Relaxed structures: BaTiSe2H2

In BaTiSe2H2, every Se atom was replaced by S or Te. Each began in the structure of BaTiSe2H2, and the atoms and the lattice relaxed within its symmetry.

BaTiS2H2 (Pmm2), held on the lattice of BaTiSe2H2, relaxed in PBE (GPAW):
{"group": "Pmm2", "cell": {"a": 3.699, "b": 3.882, "c": 7.184}, "sites": [["Ba", "1c", 0.5, 0, 0.4983], ["H", "1a", 0, 0, 0.761], ["H", "1c", 0.5, 0, 0.1134], ["S", "1b", 0, 0.5, 0.258], ["S", "1d", 0.5, 0.5, 0.8614], ["Ti", "1a", 0, 0, 0.008]]}
